Computed properties of Sn4GeCSi10 (Pm)

Sn4GeCSi10 was built from Sn2GeSi5 (R3m; itself made from Si by substitution) by replacing 50% of the Ge by C in an ordered pattern.

PBE: plane-wave DFT (VASP), gave the structure
PET-OMAD-S: machine-learned potential, relaxed for itself

Computing times, on virtual CPUs of a shared server
Method | k-points | One run
PBE (VASP) | 7×4×2 | not given
SCAN (GPAW) | 7×4×2 | 11 min on 8 CPUs
PET-OMAD-S | n/a | under 1 s on 1 CPU
One run is the wall time to compute the 16-atom cell from scratch, at fixed geometry with those k-points, plus any analysis of its bands, orbitals and charges, which differs between methods.

The density of states is a broadened average over interpolated bands, and can be 20% or more from the value at the Fermi level itself. The formation energy's elemental references include diamond-cubic C.

The crystal is monoclinic (Pm). Its primitive cell in POSCAR format:
Sn4GeCSi10
1.0
-1.997 -3.4589 0
-6.0026 3.4656 0.0004
2.0015 -1.1555 -13.0881
Si C Ge Sn
10 1 1 4
Direct
0.5 0.8713 0.1128
0 0.3715 0.1146
0.5 0.3188 0.464
0 0.8133 0.4354
0 0.1379 0.3957
0.5 0.6232 0.3909
0 0.3122 0.9375
0.5 0.8096 0.9298
0 0.6179 0.8752
0.5 0.1326 0.8795
0.5 0.3698 0.6113
0 0.8711 0.6153
0 0.0674 0.1941
0.5 0.5625 0.1921
0 0.5256 0.6718
0.5 0.0952 0.6801

At 0 K, PET-OMAD-S finds no imaginary vibration in a supercell of 64 atoms. In PBE it is unstable against its elements.

Method | Formation energy (eV/atom) | Volume per atom (Å³) | Bulk modulus (GPa) | Density of states within 0.4 eV of E_F (states/eV per atom)
PBE | 0.219 | 22.65 | n/a | 0.08
PET-OMAD-S | 0.197 | 21.94 | 75 | n/a

It has no band gap in PBE, and the states at the Fermi level are mainly Sn p and Si p.